Relaxed structures: MoIr

In MoIr, every Ir atom was replaced by Ag or Pt. Each began in the structure of MoIr, and the atoms and the lattice relaxed within its symmetry.

MoIr (Pmma), relaxed in vdW-DF (SIESTA):
{"group": "Pmma", "cell": {"a": 4.495, "b": 2.804, "c": 4.893}, "sites": [["Ir", "2f", 0.25, 0.5, 0.3236], ["Mo", "2e", 0.25, 0, 0.8284]]}

MoAg (Pmma), unstable to distortion according to a learned potential, relaxed in PBE (GPAW):
{"group": "Pmma", "cell": {"a": 4.643, "b": 2.698, "c": 5.266}, "sites": [["Ag", "2f", 0.25, 0.5, 0.362], ["Mo", "2e", 0.25, 0, 0.8718]]}

MoAg (Pmma), unstable to distortion according to a learned potential, relaxed in vdW-DF (SIESTA):
{"group": "Pmma", "cell": {"a": 4.705, "b": 2.73, "c": 5.417}, "sites": [["Ag", "2f", 0.25, 0.5, 0.3649], ["Mo", "2e", 0.25, 0, 0.8779]]}

MoPt (Pmma), relaxed in vdW-DF (SIESTA):
{"group": "Pmma", "cell": {"a": 4.552, "b": 2.784, "c": 5.024}, "sites": [["Mo", "2e", 0.25, 0, 0.8369], ["Pt", "2f", 0.25, 0.5, 0.3349]]}

MoAg (Pmma), held on the lattice of MoIr, relaxed in PBE (GPAW):
{"group": "Pmma", "cell": {"a": 4.451, "b": 2.772, "c": 4.84}, "sites": [["Ag", "2f", 0.25, 0.5, 0.3522], ["Mo", "2e", 0.25, 0, 0.8569]]}

MoAg (Pmma), held on the lattice of MoIr, relaxed in vdW-DF (SIESTA):
{"group": "Pmma", "cell": {"a": 4.495, "b": 2.804, "c": 4.893}, "sites": [["Ag", "2f", 0.25, 0.5, 0.3531], ["Mo", "2e", 0.25, 0, 0.859]]}
